Computed properties of Mo2Se3Te (C2/m)

The starting structure is that of MoSe2 (P6_3/mmc), with 1/4 of the Se replaced by Te in one ordered arrangement.

Structure relaxed by HSE06+D3 in the program VASP. Also run on that structure: the hybrid HISS+SOC (our DFT code). Relaxed separately: r2SCAN+D3(BJ) (our DFT code) and the machine-learned potential PET-OMat-S+D3(BJ).

Computing times, on virtual CPUs of a shared Intel Xeon server
Method | k-points | One run
HSE06+D3 (VASP) | 4×2×4 | not given
r2SCAN+D3(BJ) (our DFT code) | 8×5×8 | 3.2 min on 2 CPUs
r2SCAN (VASP) | 8×5×8 | not given
OFR2 (VASP) | 8×5×8 | not given
HISS+SOC (our DFT code) | 5×3×5 | 4.6 min on 16 CPUs
PET-OMat-S+D3(BJ) | n/a | under 1 s on 1 CPU
One run is the wall time to compute the 12-atom cell from scratch, at fixed geometry with those k-points, plus any analysis of its bands, orbitals and charges, which differs between methods. Semilocal runs correct the energies, forces and stresses of HSE06+D3 (VASP) and HISS+SOC (our DFT code) for a coarse k-mesh, and a single run's time leaves them out.

HSE06+D3 (VASP): In tests on layered crystals, this functional mostly had a layer's own lattice within 1%, but put the layers 2 to 3% too far apart. HISS is a doubly range-separated hybrid on PBE, with exact exchange only at middle range. The HSE06+D3 k-mesh is coarse, which can put its gap about 0.1 eV off.

Property | Method and value
Band gap (eV) | HSE06+D3 gives 1.24, r2SCAN+D3(BJ) gives 0.80, HISS+SOC gives 1.30
Formation energy (eV/atom) | r2SCAN+D3(BJ) gives −0.626, PET-OMat-S+D3(BJ) gives −0.573
Volume per atom (Å³) | HSE06+D3 gives 21.31, r2SCAN+D3(BJ) gives 21.73, PET-OMat-S+D3(BJ) gives 20.94
Bulk modulus (GPa) | PET-OMat-S+D3(BJ) gives 54
Harmonic-mean electron mass (m_e) | r2SCAN+D3(BJ) gives 0.612, HISS+SOC gives 0.516
Harmonic-mean hole mass (m_e) | r2SCAN+D3(BJ) gives 1.13, HISS+SOC gives 0.99

In HSE06+D3 the gap is indirect; the valence edge is mainly Mo d and Se p.

At 0 K, rVV10 in our DFT code finds no imaginary vibration at the zone centre.

{"space_group": "C2/m (No. 12)", "abc_angstrom": [27.396, 3.318, 5.735], "angles": [90, 101.16, 90], "sites": [["Se", "4i", 0.3106, 0, 0.6407], ["Se", "4i", 0.0685, 0, 0.7481], ["Se", "4i", 0.8093, 0, 0.1373], ["Mo", "4i", 0.1296, 0, 0.4753], ["Mo", "4i", 0.3707, 0, 0.0325], ["Te", "4i", 0.56, 0, 0.241]]}